Crystal record: ScInGa2Al4N8 (I4mm)

This crystal was modelled from ScGaAl2N4 (P4mm; itself made from ScN by substitution) by replacing 50% of the Sc by In in an ordered pattern.

How was it computed?
The geometry is from PBE (VASP, 520 eV cutoff) under symmetry constraints. Single-point runs followed with r2SCAN (GPAW) and PBEsol (Quantum ESPRESSO).

Computing times, on virtual CPUs of a shared server
Method | k-points | One run
PBE (VASP) | 7×7×7 | not given
PBEsol (Quantum ESPRESSO) | 7×7×7 | 6.1 min on 2 CPUs
r2SCAN (GPAW) | 7×7×7 | not given
One run is the wall time to compute the 16-atom cell from scratch, at fixed geometry with those k-points, plus any analysis of its bands, orbitals and charges, which differs between methods.

What does the calculation predict?
Property | Method and value
Band gap (eV) | PBE gives 0.28, r2SCAN gives 0.64, PBEsol gives 0.20
Formation energy (eV/atom) | PBE gives −0.688
Volume per atom (Å³) | PBE gives 9.92

The machine-learned potential SevenNet-l3i5 has no result, as it relaxes the crystal to another structure.

Where are the atoms?
data_ScInGa2Al4N8
_symmetry_space_group_name_H-M 'I4mm'
_symmetry_Int_Tables_number 107
_cell_length_a 4.306
_cell_length_b 4.306
_cell_length_c 17.115
_cell_angle_alpha 90
_cell_angle_beta 90
_cell_angle_gamma 90
loop_
_atom_site_label
_atom_site_fract_x
_atom_site_fract_y
_atom_site_fract_z
N1 0 0 0.3859
N2 0 0 0.8825
N3 0 0.5 0.2413
N4 0 0 0.1149
N5 0 0 0.6174
N6 0 0.5 0.0025
Al1 0 0 0.0021
Al2 0 0 0.5038
Al3 0 0.5 0.1196
In1 0 0 0.2501
Sc1 0 0 0.7476
Ga1 0 0.5 0.3844

Sc has 6 N at 2.16 to 2.31 Å; Al has 6 N at 1.93 to 2.15 Å; In has 6 N at 2.16 to 2.32 Å.